Relaxed structures: BaMg2SbBi

In BaMg2SbBi, a fraction x of the Sb atoms was replaced by As. Every composition used one cell of 10 atoms with 2 of these sites, and the atoms and the lattice relaxed.

BaMg2SbBi (Cm), relaxed in HSE06 (VASP):
{"group": "Cm", "cell": {"a": 8.358, "b": 4.831, "c": 8.221, "beta": 90.03}, "sites": [["Ba", "2a", 0, 0, 0.0005], ["Bi", "2a", 0.1667, 0.5, 0.2697], ["Mg", "2a", 0.1667, 0.5, 0.6299], ["Mg", "2a", 0.3333, 0, 0.3837], ["Sb", "2a", 0.3333, 0, 0.7359]]}

BaMg2SbBi (Cm), relaxed in PBEsol (VASP):
{"group": "Cm", "cell": {"a": 8.316, "b": 4.811, "c": 8.112, "beta": 90.04}, "sites": [["Ba", "2a", 0.0001, 0, 0.0003], ["Bi", "2a", 0.1667, 0.5, 0.2656], ["Mg", "2a", 0.1668, 0.5, 0.6308], ["Mg", "2a", 0.3332, 0, 0.3829], ["Sb", "2a", 0.3333, 0, 0.74]]}

BaMg2SbBi (Cm), relaxed in r2SCAN (VASP):
{"group": "Cm", "cell": {"a": 8.364, "b": 4.835, "c": 8.244, "beta": 90.03}, "sites": [["Ba", "2a", 0.0001, 0, 0.0008], ["Bi", "2a", 0.1667, 0.5, 0.2704], ["Mg", "2a", 0.1667, 0.5, 0.629], ["Mg", "2a", 0.3332, 0, 0.3842], ["Sb", "2a", 0.3333, 0, 0.7353]]}

BaMg2SbBi (Cm), relaxed in GAM (VASP):
{"group": "Cm", "cell": {"a": 8.557, "b": 4.949, "c": 8.428, "beta": 90.04}, "sites": [["Ba", "2a", 0.0001, 0, 0.9983], ["Bi", "2a", 0.1669, 0.5, 0.265], ["Mg", "2a", 0.1664, 0.5, 0.6222], ["Mg", "2a", 0.3334, 0, 0.394], ["Sb", "2a", 0.3331, 0, 0.7402]]}

Ba2Mg4SbAsBi2 (Cm), relaxed in PBEsol (VASP):
{"group": "Cm", "cell": {"a": 18.005, "b": 4.736, "c": 8.189, "beta": 117.02}, "sites": [["As", "2a", 0.1328, 0.5, 0.2999], ["Ba", "2a", 0.0029, 0.5, 0.4952], ["Ba", "2a", 0.0035, 0, 0.0098], ["Bi", "2a", 0.3662, 0.5, 0.2018], ["Bi", "2a", 0.3681, 0, 0.6988], ["Mg", "2a", 0.1823, 0.5, 0.0283], ["Mg", "2a", 0.1831, 0, 0.5048], ["Mg", "2a", 0.3033, 0.5, 0.4729], ["Mg", "2a", 0.3083, 0, 0.9727], ["Sb", "2a", 0.1298, 0, 0.7962]]}

Ba2Mg4SbAsBi2 (Cm), relaxed in r2SCAN (VASP):
{"group": "Cm", "cell": {"a": 18.242, "b": 4.759, "c": 8.233, "beta": 116.78}, "sites": [["As", "2a", 0.1354, 0.5, 0.3022], ["Ba", "2a", 0.0024, 0.5, 0.4955], ["Ba", "2a", 0.0031, 0, 0.0088], ["Bi", "2a", 0.3642, 0.5, 0.1995], ["Bi", "2a", 0.3655, 0, 0.6965], ["Mg", "2a", 0.1833, 0.5, 0.0296], ["Mg", "2a", 0.1839, 0, 0.5052], ["Mg", "2a", 0.3029, 0.5, 0.4722], ["Mg", "2a", 0.3077, 0, 0.9722], ["Sb", "2a", 0.132, 0, 0.7985]]}

Ba2Mg4SbAsBi2 (Cm), relaxed in GAM (VASP):
{"group": "Cm", "cell": {"a": 18.636, "b": 4.879, "c": 8.429, "beta": 116.84}, "sites": [["As", "2a", 0.1319, 0.5, 0.2975], ["Ba", "2a", 0.0046, 0, 0.0115], ["Ba", "2a", 0.0046, 0.5, 0.4958], ["Bi", "2a", 0.3668, 0.5, 0.2032], ["Bi", "2a", 0.3679, 0, 0.698], ["Mg", "2a", 0.1863, 0.5, 0.0314], ["Mg", "2a", 0.1871, 0, 0.51], ["Mg", "2a", 0.297, 0.5, 0.4672], ["Mg", "2a", 0.304, 0, 0.9684], ["Sb", "2a", 0.13, 0, 0.7972]]}

BaMg2AsBi (Cm), relaxed in HSE06 (VASP):
{"group": "Cm", "cell": {"a": 8.098, "b": 4.68, "c": 8.012, "beta": 90.02}, "sites": [["As", "2a", 0.3334, 0, 0.7322], ["Ba", "2a", 0.0001, 0, 0.987], ["Bi", "2a", 0.1666, 0.5, 0.2692], ["Mg", "2a", 0.1667, 0.5, 0.636], ["Mg", "2a", 0.3332, 0, 0.3953]]}

BaMg2AsBi (Cm), relaxed in PBEsol (VASP):
{"group": "Cm", "cell": {"a": 8.061, "b": 4.663, "c": 7.919, "beta": 90.03}, "sites": [["As", "2a", 0.3333, 0, 0.7361], ["Ba", "2a", 0.0002, 0, 0.9864], ["Bi", "2a", 0.1667, 0.5, 0.2653], ["Mg", "2a", 0.1667, 0.5, 0.6373], ["Mg", "2a", 0.3331, 0, 0.3946]]}

BaMg2AsBi (Cm), relaxed in r2SCAN (VASP):
{"group": "Cm", "cell": {"a": 8.1, "b": 4.683, "c": 8.032, "beta": 90.02}, "sites": [["As", "2a", 0.3333, 0, 0.7314], ["Ba", "2a", 0.0002, 0, 0.9874], ["Bi", "2a", "1/6", 0.5, 0.27], ["Mg", "2a", "1/6", 0.5, 0.6354], ["Mg", "2a", 0.3332, 0, 0.3956]]}

BaMg2AsBi (Cm), relaxed in GAM (VASP):
{"group": "Cm", "cell": {"a": 8.299, "b": 4.802, "c": 8.205, "beta": 90.03}, "sites": [["As", "2a", 0.3333, 0, 0.737], ["Ba", "2a", 0.0002, 0, 0.983], ["Bi", "2a", 0.1667, 0.5, 0.265], ["Mg", "2a", 0.1666, 0.5, 0.6294], ["Mg", "2a", 0.3332, 0, 0.4053]]}
